Relaxed structures: CdZnSi2O6

In CdZnSi2O6, every Cd atom was replaced by Mg, Cu, Ge or Hg. Each began in the structure of CdZnSi2O6, and the atoms and the lattice relaxed within its symmetry.

CdZnSi2O6 (P3m1), unstable to distortion according to a learned potential, relaxed in PBEsol (VASP):
{"group": "P3m1", "cell": {"a": 3.17, "c": 11.825}, "sites": [["Cd", "1b", "1/3", "2/3", 0.4915], ["O", "1a", 0, 0, 0.5942], ["O", "1a", 0, 0, 0.9613], ["O", "1b", "1/3", "2/3", 0.2218], ["O", "1b", "1/3", "2/3", 0.8263], ["O", "1c", "2/3", "1/3", 0.0826], ["O", "1c", "2/3", "1/3", 0.3677], ["Si", "1b", "1/3", "2/3", 0.9751], ["Si", "1c", "2/3", "1/3", 0.2308], ["Zn", "1a", 0, 0, 0.7488]]}

CdZnSi2O6 (P3m1), unstable to distortion according to a learned potential, relaxed in OFR2 (VASP):
{"group": "P3m1", "cell": {"a": 3.168, "c": 11.841}, "sites": [["Cd", "1b", "1/3", "2/3", 0.4912], ["O", "1a", 0, 0, 0.5939], ["O", "1a", 0, 0, 0.9614], ["O", "1b", "1/3", "2/3", 0.2223], ["O", "1b", "1/3", "2/3", 0.8262], ["O", "1c", "2/3", "1/3", 0.083], ["O", "1c", "2/3", "1/3", 0.368], ["Si", "1b", "1/3", "2/3", 0.9749], ["Si", "1c", "2/3", "1/3", 0.2311], ["Zn", "1a", 0, 0, 0.7481]]}

MgZnSi2O6 (P3m1), unstable to distortion according to a learned potential, relaxed in PBEsol (VASP):
{"group": "P3m1", "cell": {"a": 3.104, "c": 11.426}, "sites": [["Mg", "1b", "1/3", "2/3", 0.4931], ["O", "1a", 0, 0, 0.5742], ["O", "1a", 0, 0, 0.9593], ["O", "1b", "1/3", "2/3", 0.2325], ["O", "1b", "1/3", "2/3", 0.8189], ["O", "1c", "2/3", "1/3", 0.088], ["O", "1c", "2/3", "1/3", 0.384], ["Si", "1b", "1/3", "2/3", 0.9737], ["Si", "1c", "2/3", "1/3", 0.2422], ["Zn", "1a", 0, 0, 0.7341]]}

CuZnSi2O6 (P3m1), spin-polarized, unstable to distortion according to a learned potential, relaxed in PBEsol (VASP):
{"group": "P3m1", "cell": {"a": 3.098, "c": 11.419}, "sites": [["Cu", "1b", "1/3", "2/3", 0.4927], ["O", "1a", 0, 0, 0.5726], ["O", "1a", 0, 0, 0.9581], ["O", "1b", "1/3", "2/3", 0.2323], ["O", "1b", "1/3", "2/3", 0.8178], ["O", "1c", "2/3", "1/3", 0.0871], ["O", "1c", "2/3", "1/3", 0.3855], ["Si", "1b", "1/3", "2/3", 0.9752], ["Si", "1c", "2/3", "1/3", 0.2432], ["Zn", "1a", 0, 0, 0.7356]]}

GeZnSi2O6 (P3m1), unstable to distortion according to a learned potential, relaxed in PBEsol (VASP):
{"group": "P3m1", "cell": {"a": 3.146, "c": 11.943}, "sites": [["Ge", "1b", "1/3", "2/3", 0.4962], ["O", "1a", 0, 0, 0.5959], ["O", "1a", 0, 0, 0.9592], ["O", "1b", "1/3", "2/3", 0.2178], ["O", "1b", "1/3", "2/3", 0.8262], ["O", "1c", "2/3", "1/3", 0.0799], ["O", "1c", "2/3", "1/3", 0.3643], ["Si", "1b", "1/3", "2/3", 0.9775], ["Si", "1c", "2/3", "1/3", 0.23], ["Zn", "1a", 0, 0, 0.753]]}

HgZnSi2O6 (P3m1), unstable to distortion according to a learned potential, relaxed in PBEsol (VASP):
{"group": "P3m1", "cell": {"a": 3.17, "c": 12.081}, "sites": [["Hg", "1b", "1/3", "2/3", 0.4912], ["O", "1a", 0, 0, 0.6031], ["O", "1a", 0, 0, 0.9618], ["O", "1b", "1/3", "2/3", 0.2165], ["O", "1b", "1/3", "2/3", 0.8299], ["O", "1c", "2/3", "1/3", 0.0803], ["O", "1c", "2/3", "1/3", 0.3599], ["Si", "1b", "1/3", "2/3", 0.9762], ["Si", "1c", "2/3", "1/3", 0.226], ["Zn", "1a", 0, 0, 0.7552]]}

HgZnSi2O6 (P3m1), unstable to distortion according to a learned potential, relaxed in OFR2 (VASP):
{"group": "P3m1", "cell": {"a": 3.168, "c": 12.105}, "sites": [["Hg", "1b", "1/3", "2/3", 0.4911], ["O", "1a", 0, 0, 0.6035], ["O", "1a", 0, 0, 0.9618], ["O", "1b", "1/3", "2/3", 0.2164], ["O", "1b", "1/3", "2/3", 0.8299], ["O", "1c", "2/3", "1/3", 0.0804], ["O", "1c", "2/3", "1/3", 0.3597], ["Si", "1b", "1/3", "2/3", 0.9761], ["Si", "1c", "2/3", "1/3", 0.2259], ["Zn", "1a", 0, 0, 0.7552]]}

MgZnSi2O6 (P3m1), held on the lattice of CdZnSi2O6, relaxed in r2SCAN (VASP):
{"group": "P3m1", "cell": {"a": 3.16, "c": 11.862}, "sites": [["Mg", "1b", "1/3", "2/3", 0.4909], ["O", "1a", 0, 0, 0.5757], ["O", "1a", 0, 0, 0.961], ["O", "1b", "1/3", "2/3", 0.2331], ["O", "1b", "1/3", "2/3", 0.8221], ["O", "1c", "2/3", "1/3", 0.0909], ["O", "1c", "2/3", "1/3", 0.3794], ["Si", "1b", "1/3", "2/3", 0.9723], ["Si", "1c", "2/3", "1/3", 0.2411], ["Zn", "1a", 0, 0, 0.7334]]}

MgZnSi2O6 (P3m1), held on the lattice of CdZnSi2O6, relaxed in PBEsol (VASP):
{"group": "P3m1", "cell": {"a": 3.17, "c": 11.825}, "sites": [["Mg", "1b", "1/3", "2/3", 0.4925], ["O", "1a", 0, 0, 0.5761], ["O", "1a", 0, 0, 0.9601], ["O", "1b", "1/3", "2/3", 0.2323], ["O", "1b", "1/3", "2/3", 0.8211], ["O", "1c", "2/3", "1/3", 0.0893], ["O", "1c", "2/3", "1/3", 0.3801], ["Si", "1b", "1/3", "2/3", 0.973], ["Si", "1c", "2/3", "1/3", 0.2411], ["Zn", "1a", 0, 0, 0.7344]]}
